Relaxed structures: Mg3Pt4Zn

In Mg3Pt4Zn, every Mg atom was replaced by Ca, Ag or Cd. Each began in the structure of Mg3Pt4Zn, and the atoms and the lattice relaxed within its symmetry.

Mg3Pt4Zn (I4/mmm), relaxed in optPBE-vdW (VASP):
{"group": "I4/mmm", "cell": {"a": 4.196, "c": 14.22}, "sites": [["Mg", "2a", 0, 0, 0], ["Mg", "4e", 0, 0, 0.2499], ["Pt", "8g", 0, 0.5, 0.1232], ["Zn", "2b", 0, 0, 0.5]]}

Mg3Pt4Zn (I4/mmm), relaxed in r2SCAN+D3(BJ)-ATM (our DFT code):
{"group": "I4/mmm", "cell": {"a": 4.129, "c": 14.037}, "sites": [["Mg", "2a", 0, 0, 0], ["Mg", "4e", 0, 0, 0.2498], ["Pt", "8g", 0, 0.5, 0.1223], ["Zn", "2b", 0, 0, 0.5]]}

Mg3Pt4Zn (I4/mmm), relaxed in HSE06 (our DFT code):
{"group": "I4/mmm", "cell": {"a": 4.148, "c": 14.074}, "sites": [["Mg", "2a", 0, 0, 0], ["Mg", "4e", 0, 0, 0.25], ["Pt", "8g", 0, 0.5, 0.1226], ["Zn", "2b", 0, 0, 0.5]]}

Mg3Pt4Zn (I4/mmm), relaxed in HSE12s (our DFT code):
{"group": "I4/mmm", "cell": {"a": 4.149, "c": 14.017}, "sites": [["Mg", "2a", 0, 0, 0], ["Mg", "4e", 0, 0, 0.2501], ["Pt", "8g", 0, 0.5, 0.1227], ["Zn", "2b", 0, 0, 0.5]]}

Ca3Pt4Zn (I4/mmm), unstable to distortion according to a learned potential, relaxed in PBEsol (our DFT code):
{"group": "I4/mmm", "cell": {"a": 4.426, "c": 14.82}, "sites": [["Ca", "2a", 0, 0, 0], ["Ca", "4e", 0, 0, 0.2503], ["Pt", "8g", 0, 0.5, 0.1163], ["Zn", "2b", 0, 0, 0.5]]}

Ca3Pt4Zn (I4/mmm), unstable to distortion according to a learned potential, relaxed in optPBE-vdW (VASP):
{"group": "I4/mmm", "cell": {"a": 4.647, "c": 14.462}, "sites": [["Ca", "2a", 0, 0, 0], ["Ca", "4e", 0, 0, 0.2521], ["Pt", "8g", 0, 0.5, 0.1166], ["Zn", "2b", 0, 0, 0.5]]}

Ca3Pt4Zn (I4/mmm), unstable to distortion according to a learned potential, relaxed in r2SCAN+D3(BJ)-ATM (our DFT code):
{"group": "I4/mmm", "cell": {"a": 4.47, "c": 14.752}, "sites": [["Ca", "2a", 0, 0, 0], ["Ca", "4e", 0, 0, 0.2508], ["Pt", "8g", 0, 0.5, 0.1162], ["Zn", "2b", 0, 0, 0.5]]}

Ca3Pt4Zn (I4/mmm), unstable to distortion according to a learned potential, relaxed in HSE12s (our DFT code):
{"group": "I4/mmm", "cell": {"a": 4.475, "c": 15.067}, "sites": [["Ca", "2a", 0, 0, 0], ["Ca", "4e", 0, 0, 0.2507], ["Pt", "8g", 0, 0.5, 0.1169], ["Zn", "2b", 0, 0, 0.5]]}

Ag3Pt4Zn (I4/mmm), relaxed in r2SCAN (our DFT code):
{"group": "I4/mmm", "cell": {"a": 3.974, "c": 15.888}, "sites": [["Ag", "2a", 0, 0, 0], ["Ag", "4e", 0, 0, 0.2502], ["Pt", "8g", 0, 0.5, 0.12], ["Zn", "2b", 0, 0, 0.5]]}

Ag3Pt4Zn (I4/mmm), relaxed in PBEsol (our DFT code):
{"group": "I4/mmm", "cell": {"a": 3.95, "c": 15.7}, "sites": [["Ag", "2a", 0, 0, 0], ["Ag", "4e", 0, 0, 0.2503], ["Pt", "8g", 0, 0.5, 0.1205], ["Zn", "2b", 0, 0, 0.5]]}

Ag3Pt4Zn (I4/mmm), relaxed in optPBE-vdW (VASP):
{"group": "I4/mmm", "cell": {"a": 4.029, "c": 16.096}, "sites": [["Ag", "2a", 0, 0, 0], ["Ag", "4e", 0, 0, 0.2502], ["Pt", "8g", 0, 0.5, 0.1203], ["Zn", "2b", 0, 0, 0.5]]}

Ag3Pt4Zn (I4/mmm), relaxed in r2SCAN+D3(BJ)-ATM (our DFT code):
{"group": "I4/mmm", "cell": {"a": 3.965, "c": 15.824}, "sites": [["Ag", "2a", 0, 0, 0], ["Ag", "4e", 0, 0, 0.2502], ["Pt", "8g", 0, 0.5, 0.12], ["Zn", "2b", 0, 0, 0.5]]}

Ag3Pt4Zn (I4/mmm), relaxed in HSE12s (our DFT code):
{"group": "I4/mmm", "cell": {"a": 3.967, "c": 16.005}, "sites": [["Ag", "2a", 0, 0, 0], ["Ag", "4e", 0, 0, 0.2501], ["Pt", "8g", 0, 0.5, 0.12], ["Zn", "2b", 0, 0, 0.5]]}

Cd3Pt4Zn (I4/mmm), relaxed in PBEsol (our DFT code):
{"group": "I4/mmm", "cell": {"a": 4.125, "c": 15.042}, "sites": [["Cd", "2a", 0, 0, 0], ["Cd", "4e", 0, 0, 0.25], ["Pt", "8g", 0, 0.5, 0.1199], ["Zn", "2b", 0, 0, 0.5]]}

Cd3Pt4Zn (I4/mmm), relaxed in optPBE-vdW (VASP):
{"group": "I4/mmm", "cell": {"a": 4.221, "c": 15.357}, "sites": [["Cd", "2a", 0, 0, 0], ["Cd", "4e", 0, 0, 0.25], ["Pt", "8g", 0, 0.5, 0.1199], ["Zn", "2b", 0, 0, 0.5]]}

Cd3Pt4Zn (I4/mmm), relaxed in r2SCAN+D3(BJ)-ATM (our DFT code):
{"group": "I4/mmm", "cell": {"a": 4.15, "c": 15.044}, "sites": [["Cd", "2a", 0, 0, 0], ["Cd", "4e", 0, 0, 0.25], ["Pt", "8g", 0, 0.5, 0.1198], ["Zn", "2b", 0, 0, 0.5]]}

Cd3Pt4Zn (I4/mmm), relaxed in HSE06 (our DFT code):
{"group": "I4/mmm", "cell": {"a": 4.187, "c": 14.968}, "sites": [["Cd", "2a", 0, 0, 0], ["Cd", "4e", 0, 0, 0.25], ["Pt", "8g", 0, 0.5, 0.1197], ["Zn", "2b", 0, 0, 0.5]]}

Cd3Pt4Zn (I4/mmm), relaxed in HSE12s (our DFT code):
{"group": "I4/mmm", "cell": {"a": 4.191, "c": 14.917}, "sites": [["Cd", "2a", 0, 0, 0], ["Cd", "4e", 0, 0, 0.25], ["Pt", "8g", 0, 0.5, 0.1197], ["Zn", "2b", 0, 0, 0.5]]}

Ag3Pt4Zn (I4/mmm), held on the lattice of Mg3Pt4Zn, relaxed in r2SCAN (our DFT code):
{"group": "I4/mmm", "cell": {"a": 4.139, "c": 14.092}, "sites": [["Ag", "2a", 0, 0, 0], ["Ag", "4e", 0, 0, 0.25], ["Pt", "8g", 0, 0.5, 0.1194], ["Zn", "2b", 0, 0, 0.5]]}

Ag3Pt4Zn (I4/mmm), held on the lattice of Mg3Pt4Zn, relaxed in PBEsol (our DFT code):
{"group": "I4/mmm", "cell": {"a": 4.108, "c": 14.167}, "sites": [["Ag", "2a", 0, 0, 0], ["Ag", "4e", 0, 0, 0.25], ["Pt", "8g", 0, 0.5, 0.1199], ["Zn", "2b", 0, 0, 0.5]]}

Ag3Pt4Zn (I4/mmm), held on the lattice of Mg3Pt4Zn, relaxed in optPBE-vdW (VASP):
{"group": "I4/mmm", "cell": {"a": 4.196, "c": 14.222}, "sites": [["Ag", "2a", 0, 0, 0], ["Ag", "4e", 0, 0, 0.2499], ["Pt", "8g", 0, 0.5, 0.1197], ["Zn", "2b", 0, 0, 0.5]]}

Ag3Pt4Zn (I4/mmm), held on the lattice of Mg3Pt4Zn, relaxed in r2SCAN+D3(BJ)-ATM (our DFT code):
{"group": "I4/mmm", "cell": {"a": 4.129, "c": 14.036}, "sites": [["Ag", "2a", 0, 0, 0], ["Ag", "4e", 0, 0, 0.25], ["Pt", "8g", 0, 0.5, 0.1195], ["Zn", "2b", 0, 0, 0.5]]}

Ag3Pt4Zn (I4/mmm), held on the lattice of Mg3Pt4Zn, relaxed in HSE12s (our DFT code):
{"group": "I4/mmm", "cell": {"a": 4.149, "c": 14.017}, "sites": [["Ag", "2a", 0, 0, 0], ["Ag", "4e", 0, 0, 0.25], ["Pt", "8g", 0, 0.5, 0.1192], ["Zn", "2b", 0, 0, 0.5]]}
